Relaxed structures: Co3Ni3Pt2

In Co3Ni3Pt2, every Pt atom was replaced by Ru or Pd. Each began in the structure of Co3Ni3Pt2, and the atoms and the lattice relaxed within its symmetry.

Co3Ni3Pt2 (Pmmm), spin-polarized, relaxed in PBEsol:
{"group": "Pmmm", "cell": {"a": 3.594, "b": 3.645, "c": 7.151}, "sites": [["Co", "1h", 0.5, 0.5, 0.5], ["Co", "2r", 0, 0.5, 0.2522], ["Ni", "1a", 0, 0, 0], ["Ni", "2s", 0.5, 0, 0.2505], ["Pt", "1c", 0, 0, 0.5], ["Pt", "1f", 0.5, 0.5, 0]]}
